Relaxed structures: Au2AgSn

In Au2AgSn, every Sn atom was replaced by Ge, In, Sb or Bi. Each began in the structure of Au2AgSn, and the atoms and the lattice relaxed within its symmetry.

Au2AgBi (P-6m2), held on the lattice of Au2AgSn, relaxed in PBEsol (VASP) (doubtful):
{"group": "P-6m2", "cell": {"a": 4.213, "c": 5.494}, "sites": [["Ag", "1f", "2/3", "1/3", 0.5], ["Au", "2g", 0, 0, 0.2593], ["Bi", "1c", "1/3", "2/3", 0]]}
